Relaxed structures: TaSbO5

Hydrostatic pressure was applied to TaSbO5. The atoms and the lattice relaxed at each pressure.

TaSbO5 (I4mm), at 2.5 GPa, relaxed in PBE (Quantum ESPRESSO):
{"group": "I4mm", "cell": {"a": 5.323, "c": 9.168}, "sites": [["O", "2a", 0, 0, 0.9993], ["O", "8c", 0.2489, 0.2489, 0.7486], ["Sb", "2a", 0, 0, 0.2093], ["Ta", "2a", 0, 0, 0.7971]]}

TaSbO5 (I4mm), at 5 GPa, relaxed in PBE (Quantum ESPRESSO):
{"group": "I4mm", "cell": {"a": 5.312, "c": 9.019}, "sites": [["O", "2a", 0, 0, 0.9996], ["O", "8c", 0.2491, 0.2491, 0.7483], ["Sb", "2a", 0, 0, 0.2116], ["Ta", "2a", 0, 0, 0.7955]]}

TaSbO5 (I4mm), at 7.5 GPa, relaxed in PBE (Quantum ESPRESSO):
{"group": "I4mm", "cell": {"a": 5.304, "c": 8.864}, "sites": [["O", "2a", 0, 0, 0.9998], ["O", "8c", 0.2492, 0.2492, 0.7481], ["Sb", "2a", 0, 0, 0.2142], ["Ta", "2a", 0, 0, 0.7937]]}

TaSbO5 (I4mm), at 10 GPa, relaxed in PBE (Quantum ESPRESSO):
{"group": "I4mm", "cell": {"a": 5.298, "c": 8.701}, "sites": [["O", "2a", 0, 0, 0.0001], ["O", "8c", 0.2494, 0.2494, 0.7478], ["Sb", "2a", 0, 0, 0.2172], ["Ta", "2a", 0, 0, 0.7915]]}
